Relaxed structures: Mg15Sb

One point defect at a time was put into Mg15Sb: Mg vacancy (site 2 of 5); Ar interstitial. The perfect cell has 48 atoms. Its lattice was held, and the atoms relaxed.

Mg15Sb (P-6m2), relaxed in mBEEF (VASP):
{"group": "P-6m2", "cell": {"a": 6.336, "c": 10.278}, "sites": [["Mg", "1a", 0, 0, 0], ["Mg", "2h", "1/3", "2/3", 0.2504], ["Mg", "3j", 0.5005, 0.001, 0], ["Mg", "3k", 0.0041, 0.5021, 0.5], ["Mg", "6n", 0.3366, 0.1683, 0.25], ["Sb", "1b", 0, 0, 0.5]]}

A neutral Mg vacancy (site 2 of 5) in Mg15Sb (P-6m2), 48-atom cell, relaxed in r2SCAN (our DFT code):
{"group": "P31m", "cell": {"a": 11.039, "c": 10.279}, "sites": [["Mg", "1a", 0, 0, 0.7524], ["Mg", "2b", "1/3", "2/3", 0.2486], ["Mg", "2b", "1/3", "2/3", 0.7514], ["Mg", "3c", 0, 0.332, 0], ["Mg", "3c", 0, 0.5006, 0.75], ["Mg", "3c", 0, 0.5009, 0.25], ["Mg", "3c", 0, 0.8348, 0.0035], ["Mg", "3c", 0, 0.8369, 0.4985], ["Mg", "6d", 0.1634, 0.8321, 0.2495], ["Mg", "6d", 0.164, 0.8316, 0.7504], ["Mg", "6d", 0.1653, 0.6668, 0.9999], ["Mg", "6d", 0.1679, 0.6673, 0.4996], ["Sb", "3c", 0, 0.3308, 0.4988]]}

A neutral Mg vacancy (site 2 of 5) in Mg15Sb (P-6m2), 48-atom cell, relaxed in PBEsol (our DFT code):
{"group": "P31m", "cell": {"a": 11.027, "c": 10.262}, "sites": [["Mg", "1a", 0, 0, 0.7516], ["Mg", "2b", "1/3", "2/3", 0.249], ["Mg", "2b", "1/3", "2/3", 0.7512], ["Mg", "3c", 0, 0.1629, 0.4977], ["Mg", "3c", 0, 0.1647, 0.0037], ["Mg", "3c", 0, 0.4989, 0.2502], ["Mg", "3c", 0, 0.4993, 0.75], ["Mg", "3c", 0, 0.6677, 0.9999], ["Mg", "6d", 0.1634, 0.3306, 0.2496], ["Mg", "6d", 0.1641, 0.3323, 0.7502], ["Mg", "6d", 0.1657, 0.4988, 0], ["Mg", "6d", 0.168, 0.5005, 0.4998], ["Sb", "3c", 0, 0.6688, 0.4991]]}

A neutral Mg vacancy (site 2 of 5) in Mg15Sb (P-6m2), 48-atom cell, relaxed in mBEEF (VASP):
{"group": "P31m", "cell": {"a": 10.974, "c": 10.278}, "sites": [["Mg", "1a", 0, 0, 0.2504], ["Mg", "2b", "1/3", "2/3", 0.2507], ["Mg", "2b", "1/3", "2/3", 0.7492], ["Mg", "3c", 0, 0.162, 0.5029], ["Mg", "3c", 0, 0.165, 0.9968], ["Mg", "3c", 0, 0.4987, 0.2505], ["Mg", "3c", 0, 0.4991, 0.7495], ["Mg", "3c", 0, 0.6677, 0.9997], ["Mg", "6d", 0.1628, 0.3301, 0.7499], ["Mg", "6d", 0.1639, 0.3323, 0.2499], ["Mg", "6d", 0.1656, 0.4987, 0], ["Mg", "6d", 0.1691, 0.5015, 0.5004], ["Sb", "3c", 0, 0.668, 0.4995]]}

A neutral Ar interstitial in Mg15Sb (P-6m2), 48-atom cell, relaxed in r2SCAN (our DFT code):
{"group": "P31m", "cell": {"a": 11.039, "c": 10.279}, "sites": [["Ar", "1a", 0, 0, 0.4344], ["Mg", "3c", 0, 0.1681, 0.9972], ["Mg", "3c", 0, 0.2177, 0.5273], ["Mg", "3c", 0, 0.3338, 0.2496], ["Mg", "3c", 0, 0.3492, 0.7655], ["Mg", "3c", 0, 0.661, 0.9888], ["Mg", "3c", 0, 0.8195, 0.2241], ["Mg", "3c", 0, 0.8355, 0.7522], ["Mg", "6d", 0.1639, 0.5165, 0.497], ["Mg", "6d", 0.1691, 0.6679, 0.2457], ["Mg", "6d", 0.1697, 0.5019, 0.0021], ["Mg", "6d", 0.1725, 0.6764, 0.7467], ["Sb", "3c", 0, 0.6782, 0.4929]]}

A neutral Ar interstitial in Mg15Sb (P-6m2), 48-atom cell, relaxed in PBEsol (our DFT code):
{"group": "P31m", "cell": {"a": 11.027, "c": 10.262}, "sites": [["Ar", "1a", 0, 0, 0.4356], ["Mg", "3c", 0, 0.1644, 0.7507], ["Mg", "3c", 0, 0.1794, 0.2249], ["Mg", "3c", 0, 0.3384, 0.9889], ["Mg", "3c", 0, 0.6495, 0.7655], ["Mg", "3c", 0, 0.6665, 0.2502], ["Mg", "3c", 0, 0.7811, 0.5274], ["Mg", "3c", 0, 0.8317, 0.9962], ["Mg", "6d", 0.1642, 0.6468, 0.4969], ["Mg", "6d", 0.1689, 0.5007, 0.2458], ["Mg", "6d", 0.1694, 0.6674, 0.0023], ["Mg", "6d", 0.1726, 0.4956, 0.7467], ["Sb", "3c", 0, 0.3208, 0.4931]]}

A neutral Ar interstitial in Mg15Sb (P-6m2), 48-atom cell, relaxed in mBEEF (VASP):
{"group": "P31m", "cell": {"a": 10.974, "c": 10.278}, "sites": [["Ar", "1a", 0, 0, 0.5625], ["Mg", "3c", 0, 0.1659, 0.247], ["Mg", "3c", 0, 0.1792, 0.7773], ["Mg", "3c", 0, 0.3385, 0.012], ["Mg", "3c", 0, 0.6488, 0.2336], ["Mg", "3c", 0, 0.6667, 0.7464], ["Mg", "3c", 0, 0.7821, 0.4679], ["Mg", "3c", 0, 0.831, 0.0021], ["Mg", "6d", 0.1641, 0.6484, 0.504], ["Mg", "6d", 0.169, 0.5012, 0.7561], ["Mg", "6d", 0.1694, 0.6674, 0.9981], ["Mg", "6d", 0.1727, 0.4961, 0.2544], ["Sb", "3c", 0, 0.3228, 0.5088]]}
